Relaxed structures: CuInSe2

In CuInSe2, a fraction x of the In atoms was replaced by Tl. Every composition used one cell of 8 atoms with 2 of these sites, and the atoms and the lattice relaxed.

Cu2TlInSe4 (I-4), relaxed in PBEsol (VASP):
{"group": "I-4", "cell": {"a": 5.804, "c": 11.709}, "sites": [["Cu", "2a", 0, 0, 0], ["Cu", "2c", 0, 0.5, 0.25], ["In", "2b", 0, 0, 0.5], ["Se", "8g", 0.2088, 0.7432, 0.1221], ["Tl", "2d", 0, 0.5, 0.75]]}

Cu2TlInSe4 (I-4), relaxed in LDA (Quantum ESPRESSO):
{"group": "I-4", "cell": {"a": 5.734, "c": 11.551}, "sites": [["Cu", "2a", 0, 0, 0], ["Cu", "2c", 0, 0.5, 0.25], ["In", "2b", 0, 0, 0.5], ["Se", "8g", 0.2076, 0.7434, 0.1221], ["Tl", "2d", 0, 0.5, 0.75]]}

CuTlSe2 (I-42d), relaxed in LDA (Quantum ESPRESSO):
{"group": "I-42d", "cell": {"a": 5.777, "c": 11.626}, "sites": [["Cu", "4a", 0, 0, 0], ["Se", "8d", 0.2002, 0.75, 0.125], ["Tl", "4b", 0, 0, 0.5]]}
